Pb2Cd2Se2TeS (Pm)

Pb2Cd2Se2TeS was derived from PbCdSeTe (R3m; itself made from PbTe by substitution) by making a 1 + 1 superlattice of Te and S (11-20) planes (on the ordered crystal's own axes).

VASP relaxed the cell in r2SCAN, with PBE PAW potentials (S, Se, Cd, Te, Pb_d), a 450 eV cutoff, Gaussian smearing of 0.02 eV. That geometry also served for the hybrid HSE06 (VASP). A copy was also relaxed with LDA (VASP).

Computing times, on virtual CPUs of a shared server
Method | k-points | One run
r2SCAN (VASP) | 7×4×4 | not given
r2SCAN (GPAW) | 7×4×4 | 5.5 min on 8 CPUs
LDA (VASP) | 7×4×4 | not given
rSCAN (VASP) | 7×4×4 | not given
HSE06 (VASP) | 4×2×2 | not given
One run is the wall time to compute the 8-atom cell from scratch, at fixed geometry with those k-points, plus any analysis of its bands, orbitals and charges, which differs between methods.

Spin-orbit coupling is left out of the properties listed below, though the crystal holds Pb and Te. The formation energy's elemental references include the S8 molecule.

The crystal is monoclinic (Pm). Its primitive cell in POSCAR format:
Pb2Cd2Se2TeS
1.0
0 0 4.276
7.3511 0.1671 0
-2.3175 6.9275 0
Se Cd S Te Pb
2 2 1 1 2
Direct
0 0.0066 0.0149
0.5 0.9807 0.5088
0 0.7552 0.2744
0.5 0.7018 0.6913
0 0.534 0.5053
0.5 0.5472 0.0098
0 0.239 0.7528
0.5 0.2355 0.2428

At 0 K, the machine-learned potential PET-OMAD-S finds no imaginary vibration in a supercell of 16 atoms.

Property | r2SCAN | HSE06 | LDA
Band gap (eV) | 0.64 | 0.93 | 0.00
Formation energy (eV/atom) | −0.590 | n/a | −0.444
Volume per atom (Å³) | 27.43 | n/a | 25.33
Harmonic-mean electron mass (m_e) | 0.202 | n/a | n/a
Harmonic-mean hole mass (m_e) | 0.63 | n/a | n/a

In r2SCAN the gap is indirect; the conduction edge is mainly Cd s and Pb p.